Orthorhombic K2LiI2Br from first principles

K2LiI2Br was built from K2NaI3 (Immm) by replacing 33.3% of the I by Br in an ordered pattern, then replacing Na by Li.

How was it computed?
r2SCAN: meta-GGA DFT (our DFT code), gave the structure
HSE06: hybrid DFT (Quantum ESPRESSO), at the r2SCAN geometry
PBEsol: plane-wave DFT (our DFT code), relaxed for itself

Computing times, on virtual CPUs of a shared AMD EPYC server
Method | k-points | One run
r2SCAN (our DFT code) | 6×6×6 | 52 s on 1 CPU
PBEsol (our DFT code) | 6×6×6 | 29 s on 1 CPU
MS2 (GPAW) | 6×6×6 | not given
TASK (VASP) | 6×6×6 | not given
HSE12 (VASP) | 3×3×3 | not given
HSE06 (Quantum ESPRESSO) | 3×3×3 | not given
One run is the wall time to compute the 6-atom cell from scratch, at fixed geometry with those k-points, plus any analysis of its bands, orbitals and charges, which differs between methods.

A machine-learned potential finds that this structure, once disturbed, distorts and gains at least 26 meV per atom. Spin-orbit coupling is left out of the properties listed below, though the crystal holds I. The formation energy's elemental references include the Br2 molecule and the I2 molecule.

Where are the atoms?
data_K2LiI2Br
_symmetry_space_group_name_H-M 'Immm'
_symmetry_Int_Tables_number 71
_cell_length_a 4.495
_cell_length_b 6.928
_cell_length_c 14.131
_cell_angle_alpha 90
_cell_angle_beta 90
_cell_angle_gamma 90
loop_
_atom_site_label
_atom_site_fract_x
_atom_site_fract_y
_atom_site_fract_z
Li1 0 0 0
K1 0 0 0.3396
Br1 0 0.5 0
I1 0.5 0 0.1444

What does the calculation predict?
Band gap (eV): r2SCAN gives 4.61, HSE06 gives 5.02, PBEsol gives 3.88
Formation energy (eV/atom): r2SCAN gives −1.758, PBEsol gives −1.577
Volume per atom (Å³): r2SCAN gives 36.67, PBEsol gives 35.23
Bulk modulus (GPa): PBEsol gives 15
Harmonic-mean electron mass (m_e): r2SCAN gives 0.347, PBEsol gives 0.326
Harmonic-mean hole mass (m_e): r2SCAN gives 1.35

In r2SCAN the gap is indirect; the valence edge is mainly I p. TASK in the program VASP disagrees on the band gap, giving 7.15 eV.

What is known of its stability?
At 0 K, r2SCAN finds it unstable, with imaginary vibration at the zone centre (down to 131i cm⁻¹).